Relaxed structures: HfZr3O8

In HfZr3O8, one Zr atom in 12 (site 1 of 2) was replaced by Sc, Y or Nb. All runs used one cell of 48 atoms, in which the atoms and the lattice relaxed.

HfZr3O8 (C222), relaxed in HSE03:
{"group": "C222", "cell": {"a": 5.655, "b": 10.655, "c": 5.655}, "sites": [["Hf", "2c", 0, 0.5, 0.5], ["O", "4g", 0, 0.201, 0], ["O", "4h", 0, 0.2999, 0.5], ["O", "8l", 0.2497, 0.4514, 0.7495], ["Zr", "2a", 0, 0, 0], ["Zr", "4k", 0.25, 0.25, 0.7499]]}

Sc substituting for Zr (site 1 of 2) in HfZr3O8 (C222), 1 in 12, spin-polarized, relaxed in r2SCAN:
{"group": "C2", "cell": {"a": 11.352, "b": 11.352, "c": 12.039, "beta": 118.12}, "sites": [["Hf", "4c", 0.0002, 0.9999, 0.2505], ["Hf", "4c", 0.0002, 0.4989, 0.7526], ["O", "4c", 0.1, 0.9997, 0.9504], ["O", "4c", 0.1003, 0, 0.4506], ["O", "4c", 0.1005, 0.4996, 0.4504], ["O", "4c", 0.1011, 0.8752, 0.7031], ["O", "4c", 0.1011, 0.8755, 0.203], ["O", "4c", 0.1012, 0.5009, 0.9507], ["O", "4c", 0.1012, 0.3756, 0.2034], ["O", "4c", 0.1016, 0.3759, 0.7031], ["O", "4c", 0.1476, 0.6248, 0.2969], ["O", "4c", 0.1479, 0.1245, 0.7965], ["O", "4c", 0.1484, 0.1243, 0.2969], ["O", "4c", 0.1484, 0.6246, 0.7973], ["O", "4c", 0.1489, 0.7502, 0.0484], ["O", "4c", 0.149, 0.2498, 0.5481], ["O", "4c", 0.1495, 0.7501, 0.5484], ["O", "4c", 0.1498, 0.2492, 0.048], ["Sc", "2a", 0, 0.3753, 0], ["Zr", "2a", 0, 0.8752, 0], ["Zr", "2b", 0, 0.3759, 0.5], ["Zr", "2b", 0, 0.8743, 0.5], ["Zr", "4c", 0.247, 0.2515, 0.2472], ["Zr", "4c", 0.2492, 0.6247, 0.5001], ["Zr", "4c", 0.2498, 0.25, 0.7495], ["Zr", "4c", 0.2499, 0.1249, 0]]}

Sc substituting for Zr (site 1 of 2) in HfZr3O8 (C222), 1 in 12, spin-polarized, relaxed in PBEsol:
{"group": "C2", "cell": {"a": 11.314, "b": 11.314, "c": 11.993, "beta": 118.13}, "sites": [["Hf", "4c", 0.0001, 0, 0.2504], ["Hf", "4c", 0.0004, 0.4989, 0.7528], ["O", "4c", 0.1001, 0.9997, 0.9506], ["O", "4c", 0.1004, 0, 0.4509], ["O", "4c", 0.1006, 0.4996, 0.4507], ["O", "4c", 0.101, 0.8751, 0.7029], ["O", "4c", 0.1012, 0.3754, 0.2031], ["O", "4c", 0.1012, 0.8754, 0.2029], ["O", "4c", 0.1013, 0.5008, 0.9508], ["O", "4c", 0.1015, 0.3758, 0.7029], ["O", "4c", 0.1478, 0.6249, 0.2971], ["O", "4c", 0.1481, 0.1246, 0.7967], ["O", "4c", 0.1484, 0.6247, 0.7972], ["O", "4c", 0.1485, 0.1244, 0.2971], ["O", "4c", 0.1489, 0.2497, 0.5481], ["O", "4c", 0.1489, 0.7502, 0.0484], ["O", "4c", 0.1495, 0.7502, 0.5484], ["O", "4c", 0.1498, 0.2492, 0.0481], ["Sc", "2a", 0, 0.3752, 0], ["Zr", "2a", 0, 0.8751, 0], ["Zr", "2b", 0, 0.3758, 0.5], ["Zr", "2b", 0, 0.8742, 0.5], ["Zr", "4c", 0.247, 0.2514, 0.2469], ["Zr", "4c", 0.2492, 0.6248, 0.5001], ["Zr", "4c", 0.2499, 0.25, 0.7496], ["Zr", "4c", 0.25, 0.6249, 0.9998]]}

Sc substituting for Zr (site 1 of 2) in HfZr3O8 (C222), 1 in 12, spin-polarized, relaxed in HSE06:
{"group": "C2", "cell": {"a": 11.25, "b": 11.366, "c": 12.016, "beta": 117.73}, "sites": [["Hf", "4c", 0.0023, 0.5001, 0.2498], ["Hf", "4c", 0.0057, 0.9985, 0.7512], ["O", "4c", 0.0861, 0.0106, 0.4573], ["O", "4c", 0.0975, 0.8694, 0.7026], ["O", "4c", 0.0987, 0.499, 0.9499], ["O", "4c", 0.0995, 0.377, 0.7016], ["O", "4c", 0.1008, 0.8771, 0.2013], ["O", "4c", 0.1014, 0.3732, 0.2022], ["O", "4c", 0.1016, 0.9994, 0.9495], ["O", "4c", 0.1049, 0.4991, 0.4509], ["O", "4c", 0.1488, 0.627, 0.2967], ["O", "4c", 0.1488, 0.6229, 0.7976], ["O", "4c", 0.1488, 0.7509, 0.0476], ["O", "4c", 0.149, 0.2526, 0.5506], ["O", "4c", 0.1497, 0.2479, 0.0499], ["O", "4c", 0.1504, 0.118, 0.3025], ["O", "4c", 0.1507, 0.1255, 0.7995], ["O", "4c", 0.1548, 0.7507, 0.5483], ["Sc", "2b", 0, 0.8665, 0.5], ["Zr", "2a", 0, 0.3721, 0], ["Zr", "2a", 0, 0.8759, 0], ["Zr", "2b", 0, 0.3776, 0.5], ["Zr", "4c", 0.248, 0.7485, 0.7469], ["Zr", "4c", 0.248, 0.6248, 0.9983], ["Zr", "4c", 0.2499, 0.6291, 0.4979], ["Zr", "4c", 0.2499, 0.2527, 0.7512]]}

Sc substituting for Zr (site 1 of 2) in HfZr3O8 (C222), 1 in 12, spin-polarized, relaxed in HSE03:
{"group": "C2", "cell": {"a": 11.257, "b": 11.367, "c": 12.025, "beta": 117.78}, "sites": [["Hf", "4c", 0.0022, 0.4999, 0.2497], ["Hf", "4c", 0.0054, 0.9985, 0.7512], ["O", "4c", 0.0867, 0.0105, 0.457], ["O", "4c", 0.0973, 0.8695, 0.7026], ["O", "4c", 0.0987, 0.499, 0.9499], ["O", "4c", 0.0995, 0.3768, 0.7016], ["O", "4c", 0.1009, 0.8769, 0.2013], ["O", "4c", 0.1014, 0.3732, 0.2022], ["O", "4c", 0.1015, 0.9995, 0.9495], ["O", "4c", 0.1047, 0.4991, 0.4509], ["O", "4c", 0.1487, 0.6269, 0.2967], ["O", "4c", 0.1488, 0.6228, 0.7976], ["O", "4c", 0.1489, 0.7509, 0.0477], ["O", "4c", 0.149, 0.2525, 0.5505], ["O", "4c", 0.1498, 0.2481, 0.0498], ["O", "4c", 0.1506, 0.1253, 0.7995], ["O", "4c", 0.1507, 0.118, 0.3024], ["O", "4c", 0.1546, 0.751, 0.5483], ["Sc", "2b", 0, 0.8669, 0.5], ["Zr", "2a", 0, 0.3722, 0], ["Zr", "2a", 0, 0.8759, 0], ["Zr", "2b", 0, 0.3775, 0.5], ["Zr", "4c", 0.2479, 0.7486, 0.747], ["Zr", "4c", 0.2481, 0.6248, 0.9984], ["Zr", "4c", 0.2496, 0.6293, 0.4979], ["Zr", "4c", 0.2499, 0.2524, 0.7512]]}

Y substituting for Zr (site 1 of 2) in HfZr3O8 (C222), 1 in 12, spin-polarized, relaxed in r2SCAN:
{"group": "C2", "cell": {"a": 11.385, "b": 11.386, "c": 12.11, "beta": 118.01}, "sites": [["Hf", "4c", 0.2484, 0.2503, 0.2464], ["Hf", "4c", 0.2498, 0.25, 0.7493], ["O", "4c", 0.1001, 0.5006, 0.9513], ["O", "4c", 0.1005, 0.4999, 0.4514], ["O", "4c", 0.1006, 0.3753, 0.2013], ["O", "4c", 0.1008, 0.0045, 0.4425], ["O", "4c", 0.1015, 0.8737, 0.2014], ["O", "4c", 0.1015, 0.3746, 0.7023], ["O", "4c", 0.1023, 0.9999, 0.9544], ["O", "4c", 0.1081, 0.8746, 0.7153], ["O", "4c", 0.1456, 0.1255, 0.2908], ["O", "4c", 0.1482, 0.25, 0.0466], ["O", "4c", 0.149, 0.6251, 0.7987], ["O", "4c", 0.1493, 0.7494, 0.0499], ["O", "4c", 0.1498, 0.2501, 0.5498], ["O", "4c", 0.15, 0.6256, 0.2994], ["O", "4c", 0.1505, 0.126, 0.7985], ["O", "4c", 0.1592, 0.7453, 0.5591], ["Y", "2b", 0, 0.8745, 0.5], ["Zr", "2a", 0, 0.3755, 0], ["Zr", "2a", 0, 0.8741, 0], ["Zr", "2b", 0, 0.3748, 0.5], ["Zr", "4c", 0.0004, 0.5002, 0.2507], ["Zr", "4c", 0.0021, 0.9997, 0.7532], ["Zr", "4c", 0.2484, 0.1251, 0.497], ["Zr", "4c", 0.2494, 0.6252, 0.0001]]}

Y substituting for Zr (site 1 of 2) in HfZr3O8 (C222), 1 in 12, spin-polarized, relaxed in PBEsol:
{"group": "C2", "cell": {"a": 11.347, "b": 11.348, "c": 12.064, "beta": 118.02}, "sites": [["Hf", "4c", 0.2486, 0.2503, 0.2466], ["Hf", "4c", 0.2498, 0.25, 0.7493], ["O", "4c", 0.1001, 0.5006, 0.9514], ["O", "4c", 0.1004, 0.3754, 0.2012], ["O", "4c", 0.1006, 0.4998, 0.4514], ["O", "4c", 0.1008, 0.0043, 0.4426], ["O", "4c", 0.1014, 0.8739, 0.2013], ["O", "4c", 0.1014, 0.3747, 0.7022], ["O", "4c", 0.1023, 0.9999, 0.9545], ["O", "4c", 0.1078, 0.8747, 0.7148], ["O", "4c", 0.1457, 0.1254, 0.2911], ["O", "4c", 0.1481, 0.2499, 0.0463], ["O", "4c", 0.149, 0.625, 0.7988], ["O", "4c", 0.1492, 0.7494, 0.0496], ["O", "4c", 0.1497, 0.2501, 0.5496], ["O", "4c", 0.15, 0.6255, 0.2996], ["O", "4c", 0.1504, 0.1259, 0.7987], ["O", "4c", 0.1588, 0.7454, 0.5586], ["Y", "2b", 0, 0.8746, 0.5], ["Zr", "2a", 0, 0.3755, 0], ["Zr", "2a", 0, 0.8742, 0], ["Zr", "2b", 0, 0.3748, 0.5], ["Zr", "4c", 0.0004, 0.5002, 0.2507], ["Zr", "4c", 0.002, 0.9997, 0.7531], ["Zr", "4c", 0.2484, 0.125, 0.497], ["Zr", "4c", 0.2494, 0.6251, 0.0001]]}

Y substituting for Zr (site 1 of 2) in HfZr3O8 (C222), 1 in 12, spin-polarized, relaxed in HSE06:
{"group": "C2", "cell": {"a": 11.355, "b": 11.355, "c": 12.099, "beta": 117.96}, "sites": [["Hf", "4c", 0.2483, 0.2504, 0.2459], ["Hf", "4c", 0.2499, 0.2499, 0.7493], ["O", "4c", 0.0997, 0.5007, 0.9507], ["O", "4c", 0.1, 0.3754, 0.2006], ["O", "4c", 0.1004, 0.0044, 0.4417], ["O", "4c", 0.1005, 0.4999, 0.4511], ["O", "4c", 0.1008, 0.3748, 0.7013], ["O", "4c", 0.101, 0.8742, 0.2007], ["O", "4c", 0.102, 0.9998, 0.9538], ["O", "4c", 0.1074, 0.8748, 0.7144], ["O", "4c", 0.1462, 0.1253, 0.2922], ["O", "4c", 0.1484, 0.25, 0.0467], ["O", "4c", 0.1493, 0.6249, 0.7995], ["O", "4c", 0.1493, 0.7493, 0.0502], ["O", "4c", 0.1498, 0.2501, 0.5496], ["O", "4c", 0.1503, 0.6253, 0.3005], ["O", "4c", 0.1504, 0.1258, 0.7992], ["O", "4c", 0.1593, 0.7453, 0.5596], ["Y", "2b", 0, 0.8747, 0.5], ["Zr", "2a", 0, 0.3758, 0], ["Zr", "2a", 0, 0.8742, 0], ["Zr", "2b", 0, 0.3749, 0.5], ["Zr", "4c", 0.0005, 0.5003, 0.2506], ["Zr", "4c", 0.0022, 0.9997, 0.7536], ["Zr", "4c", 0.2484, 0.1249, 0.4971], ["Zr", "4c", 0.2493, 0.625, 0.0001]]}

Y substituting for Zr (site 1 of 2) in HfZr3O8 (C222), 1 in 12, spin-polarized, relaxed in HSE03:
{"group": "C2", "cell": {"a": 11.357, "b": 11.358, "c": 12.104, "beta": 117.95}, "sites": [["Hf", "4c", 0.2483, 0.2504, 0.2459], ["Hf", "4c", 0.2499, 0.2499, 0.7493], ["O", "4c", 0.0998, 0.5006, 0.9507], ["O", "4c", 0.1, 0.3754, 0.2006], ["O", "4c", 0.1005, 0.4999, 0.4511], ["O", "4c", 0.1005, 0.0044, 0.4417], ["O", "4c", 0.1009, 0.3748, 0.7014], ["O", "4c", 0.101, 0.8742, 0.2007], ["O", "4c", 0.102, 0.9998, 0.9538], ["O", "4c", 0.1074, 0.8748, 0.7144], ["O", "4c", 0.1462, 0.1253, 0.2922], ["O", "4c", 0.1484, 0.25, 0.0467], ["O", "4c", 0.1493, 0.6249, 0.7995], ["O", "4c", 0.1494, 0.7493, 0.0502], ["O", "4c", 0.1498, 0.2501, 0.5497], ["O", "4c", 0.1503, 0.6253, 0.3004], ["O", "4c", 0.1504, 0.1258, 0.7992], ["O", "4c", 0.1593, 0.7453, 0.5596], ["Y", "2b", 0, 0.8747, 0.5], ["Zr", "2a", 0, 0.3758, 0], ["Zr", "2a", 0, 0.8742, 0], ["Zr", "2b", 0, 0.3749, 0.5], ["Zr", "4c", 0.0005, 0.5003, 0.2506], ["Zr", "4c", 0.0022, 0.9997, 0.7536], ["Zr", "4c", 0.2484, 0.1249, 0.4971], ["Zr", "4c", 0.2493, 0.625, 0.0001]]}

Nb substituting for Zr (site 1 of 2) in HfZr3O8 (C222), 1 in 12, spin-polarized, relaxed in r2SCAN:
{"group": "C2", "cell": {"a": 11.339, "b": 11.34, "c": 12.027, "beta": 118.06}, "sites": [["Hf", "4c", 0.0002, 0.5001, 0.7499], ["Hf", "4c", 0.0013, 0.0004, 0.2524], ["Nb", "2b", 0, 0.8743, 0.5], ["O", "4c", 0.0971, 0.8756, 0.6941], ["O", "4c", 0.0997, 0.0001, 0.9494], ["O", "4c", 0.0997, 0.4995, 0.45], ["O", "4c", 0.1, 0.8752, 0.2032], ["O", "4c", 0.1008, 0.4997, 0.9507], ["O", "4c", 0.1008, 0.9995, 0.4527], ["O", "4c", 0.1016, 0.3757, 0.7035], ["O", "4c", 0.1021, 0.376, 0.2031], ["O", "4c", 0.1479, 0.6256, 0.7969], ["O", "4c", 0.1479, 0.6246, 0.2969], ["O", "4c", 0.148, 0.7502, 0.5465], ["O", "4c", 0.1482, 0.1245, 0.2979], ["O", "4c", 0.1487, 0.1235, 0.7968], ["O", "4c", 0.149, 0.2502, 0.5488], ["O", "4c", 0.1494, 0.2499, 0.0492], ["O", "4c", 0.1495, 0.7505, 0.0481], ["Zr", "2a", 0, 0.3749, 0], ["Zr", "2a", 0, 0.8756, 0], ["Zr", "2b", 0, 0.375, 0.5], ["Zr", "4c", 0.2496, 0.6244, 0.4988], ["Zr", "4c", 0.2496, 0.7496, 0.7478], ["Zr", "4c", 0.2496, 0.1249, 0.9999], ["Zr", "4c", 0.25, 0.7502, 0.2501]]}

Nb substituting for Zr (site 1 of 2) in HfZr3O8 (C222), 1 in 12, spin-polarized, relaxed in PBEsol:
{"group": "C2", "cell": {"a": 11.302, "b": 11.303, "c": 11.975, "beta": 118.11}, "sites": [["Hf", "4c", 0, 0.5001, 0.7498], ["Hf", "4c", 0.0014, 0.0004, 0.2524], ["Nb", "2b", 0, 0.8743, 0.5], ["O", "4c", 0.0971, 0.8755, 0.6943], ["O", "4c", 0.0995, 0.0002, 0.9494], ["O", "4c", 0.0999, 0.4996, 0.4504], ["O", "4c", 0.1003, 0.8752, 0.2033], ["O", "4c", 0.1006, 0.9985, 0.4543], ["O", "4c", 0.1011, 0.4995, 0.9511], ["O", "4c", 0.1016, 0.3755, 0.7035], ["O", "4c", 0.1022, 0.3757, 0.2032], ["O", "4c", 0.1461, 0.7514, 0.5449], ["O", "4c", 0.148, 0.6247, 0.2967], ["O", "4c", 0.148, 0.6256, 0.7968], ["O", "4c", 0.1484, 0.1237, 0.7967], ["O", "4c", 0.1489, 0.1246, 0.2989], ["O", "4c", 0.149, 0.2503, 0.5486], ["O", "4c", 0.1495, 0.7506, 0.0479], ["O", "4c", 0.1495, 0.2498, 0.0495], ["Zr", "2a", 0, 0.3749, 0], ["Zr", "2a", 0, 0.8754, 0], ["Zr", "2b", 0, 0.3751, 0.5], ["Zr", "4c", 0.2495, 0.7497, 0.7478], ["Zr", "4c", 0.2496, 0.6245, 0.4986], ["Zr", "4c", 0.2497, 0.1249, 0.9999], ["Zr", "4c", 0.2498, 0.2503, 0.7497]]}

Nb substituting for Zr (site 1 of 2) in HfZr3O8 (C222), 1 in 12, spin-polarized, relaxed in HSE06:
{"group": "C2", "cell": {"a": 11.309, "b": 11.309, "c": 12.017, "beta": 118.04}, "sites": [["Hf", "4c", 0.0001, 0.5001, 0.75], ["Hf", "4c", 0.0014, 0.0004, 0.2524], ["Nb", "2b", 0, 0.8747, 0.5], ["O", "4c", 0.0966, 0.8753, 0.6933], ["O", "4c", 0.0996, 0.4996, 0.4499], ["O", "4c", 0.0997, 0, 0.9494], ["O", "4c", 0.0999, 0.875, 0.2023], ["O", "4c", 0.1007, 0.4996, 0.9506], ["O", "4c", 0.101, 0.9999, 0.4522], ["O", "4c", 0.1012, 0.3753, 0.7025], ["O", "4c", 0.1019, 0.3756, 0.2023], ["O", "4c", 0.1484, 0.6258, 0.7977], ["O", "4c", 0.1486, 0.75, 0.5472], ["O", "4c", 0.1487, 0.6248, 0.2977], ["O", "4c", 0.1489, 0.1248, 0.2985], ["O", "4c", 0.1491, 0.1238, 0.7977], ["O", "4c", 0.1493, 0.2503, 0.5493], ["O", "4c", 0.1497, 0.7504, 0.0486], ["O", "4c", 0.1497, 0.2499, 0.0497], ["Zr", "2a", 0, 0.3747, 0], ["Zr", "2a", 0, 0.8754, 0], ["Zr", "2b", 0, 0.375, 0.5], ["Zr", "4c", 0.2494, 0.7496, 0.7477], ["Zr", "4c", 0.2495, 0.6248, 0.4989], ["Zr", "4c", 0.2496, 0.1249, 0], ["Zr", "4c", 0.25, 0.2501, 0.7499]]}

Nb substituting for Zr (site 1 of 2) in HfZr3O8 (C222), 1 in 12, spin-polarized, relaxed in HSE03:
{"group": "C2", "cell": {"a": 11.311, "b": 11.312, "c": 12.022, "beta": 118.03}, "sites": [["Hf", "4c", 0.0001, 0.5001, 0.75], ["Hf", "4c", 0.0014, 0.0004, 0.2524], ["Nb", "2b", 0, 0.8747, 0.5], ["O", "4c", 0.0966, 0.8753, 0.6933], ["O", "4c", 0.0996, 0.4996, 0.4499], ["O", "4c", 0.0997, 0, 0.9494], ["O", "4c", 0.0999, 0.875, 0.2023], ["O", "4c", 0.1007, 0.4996, 0.9505], ["O", "4c", 0.101, 0.9999, 0.4522], ["O", "4c", 0.1012, 0.3753, 0.7025], ["O", "4c", 0.1019, 0.3756, 0.2023], ["O", "4c", 0.1484, 0.6258, 0.7977], ["O", "4c", 0.1485, 0.75, 0.5472], ["O", "4c", 0.1486, 0.6248, 0.2977], ["O", "4c", 0.1489, 0.1248, 0.2985], ["O", "4c", 0.1491, 0.1238, 0.7977], ["O", "4c", 0.1493, 0.2503, 0.5493], ["O", "4c", 0.1497, 0.7504, 0.0486], ["O", "4c", 0.1497, 0.2499, 0.0497], ["Zr", "2a", 0, 0.3747, 0], ["Zr", "2a", 0, 0.8754, 0], ["Zr", "2b", 0, 0.375, 0.5], ["Zr", "4c", 0.2494, 0.7496, 0.7477], ["Zr", "4c", 0.2495, 0.6248, 0.4989], ["Zr", "4c", 0.2496, 0.1249, 0], ["Zr", "4c", 0.25, 0.2501, 0.7499]]}
